Relaxed structures: TiSe2

Biaxial strain was applied to TiSe2 in the (0001) plane. Positive strain is tensile. The atoms and the rest of the lattice relaxed, so that the only stress is the imposed one.

TiSe2 (P-3m1), -1.2% biaxial strain in the (0001) plane, relaxed in PBE+D3(BJ) (VASP):
{"group": "P-3m1", "cell": {"a": 3.44, "c": 5.894}, "sites": [["Se", "2d", "1/3", "2/3", 0.2667], ["Ti", "1a", 0, 0, 0]]}

TiSe2 (P-3m1), -1.2% biaxial strain in the (0001) plane, relaxed in r2SCAN+rVV10 (VASP):
{"group": "P-3m1", "cell": {"a": 3.502, "c": 6.135}, "sites": [["Se", "2d", "1/3", "2/3", 0.2512], ["Ti", "1a", 0, 0, 0]]}

TiSe2 (P-3m1), -1.2% biaxial strain in the (0001) plane, relaxed in LDA (CP2K):
{"group": "P-3m1", "cell": {"a": 3.411, "c": 5.887}, "sites": [["Se", "2d", "1/3", "2/3", 0.2638], ["Ti", "1a", 0, 0, 0]]}

TiSe2 (P-3m1), -2.4% biaxial strain in the (0001) plane, relaxed in PBE+D3(BJ) (VASP):
{"group": "P-3m1", "cell": {"a": 3.398, "c": 5.94}, "sites": [["Se", "2d", "1/3", "2/3", 0.2678], ["Ti", "1a", 0, 0, 0]]}

TiSe2 (P-3m1), -2.4% biaxial strain in the (0001) plane, relaxed in r2SCAN+rVV10 (VASP):
{"group": "P-3m1", "cell": {"a": 3.459, "c": 6.177}, "sites": [["Se", "2d", "1/3", "2/3", 0.2523], ["Ti", "1a", 0, 0, 0]]}

TiSe2 (P-3m1), -2.4% biaxial strain in the (0001) plane, relaxed in LDA (CP2K):
{"group": "P-3m1", "cell": {"a": 3.37, "c": 5.937}, "sites": [["Se", "2d", "1/3", "2/3", 0.2645], ["Ti", "1a", 0, 0, 0]]}

TiSe2 (P-3m1), -3.6% biaxial strain in the (0001) plane, relaxed in PBE+D3(BJ) (VASP):
{"group": "P-3m1", "cell": {"a": 3.356, "c": 5.995}, "sites": [["Se", "2d", "1/3", "2/3", 0.2684], ["Ti", "1a", 0, 0, 0]]}

TiSe2 (P-3m1), -3.6% biaxial strain in the (0001) plane, relaxed in LDA (GPAW):
{"group": "P-3m1", "cell": {"a": 3.314, "c": 5.923}, "sites": [["Se", "2d", "1/3", "2/3", 0.2693], ["Ti", "1a", 0, 0, 0]]}

TiSe2 (P-3m1), -3.6% biaxial strain in the (0001) plane, relaxed in r2SCAN+rVV10 (VASP):
{"group": "P-3m1", "cell": {"a": 3.417, "c": 6.225}, "sites": [["Se", "2d", "1/3", "2/3", 0.2534], ["Ti", "1a", 0, 0, 0]]}

TiSe2 (P-3m1), -3.6% biaxial strain in the (0001) plane, other dimensions held, relaxed in PBE+D3(BJ) (VASP):
{"group": "P-3m1", "cell": {"a": 3.356, "c": 5.856}, "sites": [["Se", "2d", "1/3", "2/3", 0.2731], ["Ti", "1a", 0, 0, 0]]}

TiSe2 (P-3m1), -3.6% biaxial strain in the (0001) plane, other dimensions held, relaxed in r2SCAN+rVV10 (VASP):
{"group": "P-3m1", "cell": {"a": 3.417, "c": 6.087}, "sites": [["Se", "2d", "1/3", "2/3", 0.2581], ["Ti", "1a", 0, 0, 0]]}

TiSe2 (P-3m1), -3.6% biaxial strain in the (0001) plane, other dimensions held, relaxed in LDA (CP2K):
{"group": "P-3m1", "cell": {"a": 3.328, "c": 5.841}, "sites": [["Se", "2d", "1/3", "2/3", 0.2705], ["Ti", "1a", 0, 0, 0]]}
